Relaxed structures: TiWN2

One point defect at a time was put into TiWN2: N vacancy (next to 3 Ti and 1 W); W vacancy (site 1 of 2); W vacancy (site 2 of 2). The perfect cell has 32 atoms. Its lattice was held, and the atoms relaxed.

A neutral N vacancy (next to 3 Ti and 1 W) in TiWN2 (P3m1), 32-atom cell, relaxed in r2SCAN (VASP):
{"group": "P3m1", "cell": {"a": 6.151, "c": 11.669}, "sites": [["N", "1a", 0, 0, 0.0386], ["N", "1c", "2/3", "1/3", 0.2542], ["N", "1c", "2/3", "1/3", 0.7605], ["N", "3d", 0.004, 0.502, 0.4866], ["N", "3d", 0.0057, 0.5029, 0.0173], ["N", "3d", 0.1722, 0.3443, 0.2652], ["N", "3d", 0.1727, 0.3455, 0.7576], ["Ti", "1a", 0, 0, 0.2141], ["Ti", "1c", "2/3", "1/3", 0.4246], ["Ti", "3d", 0.0066, 0.5033, 0.1862], ["Ti", "3d", 0.1515, 0.303, 0.4448], ["W", "1a", 0, 0, 0.6648], ["W", "1c", "2/3", "1/3", 0.927], ["W", "3d", 0.1563, 0.3126, 0.924], ["W", "3d", 0.5028, 0.0056, 0.6581]]}

A neutral N vacancy (next to 3 Ti and 1 W) in TiWN2 (P3m1), 32-atom cell, relaxed in PBEsol (VASP):
{"group": "P3m1", "cell": {"a": 6.102, "c": 11.642}, "sites": [["N", "1a", 0, 0, 0.031], ["N", "1c", "2/3", "1/3", 0.2558], ["N", "1c", "2/3", "1/3", 0.7575], ["N", "3d", 0.0043, 0.5021, 0.0202], ["N", "3d", 0.0045, 0.5022, 0.4875], ["N", "3d", 0.1698, 0.3396, 0.267], ["N", "3d", 0.1753, 0.3507, 0.7564], ["Ti", "1a", 0, 0, 0.2063], ["Ti", "1c", "2/3", "1/3", 0.4235], ["Ti", "3d", 0.0062, 0.5031, 0.188], ["Ti", "3d", 0.1513, 0.3025, 0.4436], ["W", "1a", 0, 0, 0.6696], ["W", "1c", "2/3", "1/3", 0.9251], ["W", "3d", 0.1623, 0.3246, 0.9243], ["W", "3d", 0.5019, 0.0038, 0.6577]]}

A neutral W vacancy (site 1 of 2) in TiWN2 (P3m1), 32-atom cell, relaxed in r2SCAN (VASP):
{"group": "P3m1", "cell": {"a": 6.151, "c": 11.669}, "sites": [["N", "1a", 0, 0, 0.001], ["N", "1a", 0, 0, 0.4671], ["N", "1c", "2/3", "1/3", 0.277], ["N", "1c", "2/3", "1/3", 0.7653], ["N", "3d", 0.0034, 0.5017, 0.0235], ["N", "3d", 0.0206, 0.5103, 0.5141], ["N", "3d", 0.1524, 0.3049, 0.7449], ["N", "3d", 0.1659, 0.3318, 0.254], ["Ti", "1a", 0, 0, 0.1707], ["Ti", "1c", "2/3", "1/3", 0.4613], ["Ti", "3d", 0.17, 0.3401, 0.4255], ["Ti", "3d", 0.5067, 0.0134, 0.1914], ["W", "1c", "2/3", "1/3", 0.9301], ["W", "3d", 0.0036, 0.5018, 0.6864], ["W", "3d", 0.1769, 0.3539, 0.9143]]}

A neutral W vacancy (site 1 of 2) in TiWN2 (P3m1), 32-atom cell, relaxed in PBEsol (VASP):
{"group": "P3m1", "cell": {"a": 6.102, "c": 11.642}, "sites": [["N", "1a", 0, 0, 0.0019], ["N", "1a", 0, 0, 0.4651], ["N", "1c", "2/3", "1/3", 0.2777], ["N", "1c", "2/3", "1/3", 0.7663], ["N", "3d", 0.0047, 0.5023, 0.023], ["N", "3d", 0.0205, 0.5102, 0.5157], ["N", "3d", 0.1507, 0.3013, 0.7454], ["N", "3d", 0.1655, 0.331, 0.2537], ["Ti", "1a", 0, 0, 0.1712], ["Ti", "1c", "2/3", "1/3", 0.4587], ["Ti", "3d", 0.1711, 0.3423, 0.4242], ["Ti", "3d", 0.5064, 0.0129, 0.1909], ["W", "1c", "2/3", "1/3", 0.9313], ["W", "3d", 0.004, 0.502, 0.6864], ["W", "3d", 0.1758, 0.3516, 0.9147]]}

A neutral W vacancy (site 2 of 2) in TiWN2 (P3m1), 32-atom cell, relaxed in r2SCAN (VASP):
{"group": "P3m1", "cell": {"a": 6.151, "c": 11.669}, "sites": [["N", "1a", 0, 0, 0.252], ["N", "1a", 0, 0, 0.7368], ["N", "1b", "1/3", "2/3", 0.0076], ["N", "1b", "1/3", "2/3", 0.4882], ["N", "3d", 0.0091, 0.5046, 0.2589], ["N", "3d", 0.0111, 0.5056, 0.7684], ["N", "3d", 0.3179, 0.159, 0.4966], ["N", "3d", 0.3331, 0.1666, 0.0268], ["Ti", "1a", 0, 0, 0.4204], ["Ti", "1b", "1/3", "2/3", 0.177], ["Ti", "3d", 0.3368, 0.1684, 0.1906], ["Ti", "3d", 0.5027, 0.0054, 0.4343], ["W", "1b", "1/3", "2/3", 0.6613], ["W", "3d", 0.3446, 0.1723, 0.6666], ["W", "3d", 0.525, 0.0499, 0.9345]]}

A neutral W vacancy (site 2 of 2) in TiWN2 (P3m1), 32-atom cell, relaxed in PBEsol (VASP):
{"group": "P3m1", "cell": {"a": 6.102, "c": 11.642}, "sites": [["N", "1a", 0, 0, 0.2487], ["N", "1a", 0, 0, 0.7408], ["N", "1b", "1/3", "2/3", 0.0073], ["N", "1b", "1/3", "2/3", 0.492], ["N", "3d", 0.0086, 0.5043, 0.7681], ["N", "3d", 0.0094, 0.5047, 0.2605], ["N", "3d", 0.3177, 0.1589, 0.4982], ["N", "3d", 0.336, 0.168, 0.0233], ["Ti", "1a", 0, 0, 0.4178], ["Ti", "1b", "1/3", "2/3", 0.1797], ["Ti", "3d", 0.3395, 0.1697, 0.1892], ["Ti", "3d", 0.5023, 0.0047, 0.4331], ["W", "1b", "1/3", "2/3", 0.6627], ["W", "3d", 0.3431, 0.1716, 0.6672], ["W", "3d", 0.5163, 0.0325, 0.9351]]}
